Crystal record: TaPtSe4 (P2/m)

The starting structure is that of PtSe2 (P-3m1), with 1/2 of the Pt replaced by Ta in one ordered arrangement.

The geometry is from PBE+D3(BJ) (VASP, 450 eV cutoff) under symmetry constraints.

Computing times, on virtual CPUs of a shared server
Method | k-points | One run
PBE+D3(BJ) (VASP) | 7×10×6 | 4 min on 1 CPU
One run is the wall time to compute the 6-atom cell from scratch, at fixed geometry with those k-points, plus any analysis of its bands, orbitals and charges, which differs between methods.

A machine-learned potential finds that this structure, once disturbed, distorts and gains at least 83 meV per atom. The density of states is a broadened average over interpolated bands, and can be 20% or more from the value at the Fermi level itself.

Formation energy (eV/atom): PBE+D3(BJ) gives −0.443
Volume per atom (Å³): PBE+D3(BJ) gives 21.73
Density of states at E_F (states/eV per atom): PBE+D3(BJ) gives 0.55

It has no band gap in PBE+D3(BJ), and the states at the Fermi level are mainly Ta d and Pt d.

The crystal is monoclinic (P2/m). Its primitive cell in POSCAR format:
TaPtSe4
1.0
5.7473 0 -0.0245
0 3.6284 0
-0.0273 0 6.252
Se Ta Pt
4 1 1
Direct
0.2683 0.5 0.1723
0.7317 0.5 0.8277
0.254 0 0.6648
0.746 0 0.3352
0 0 0
0 0.5 0.5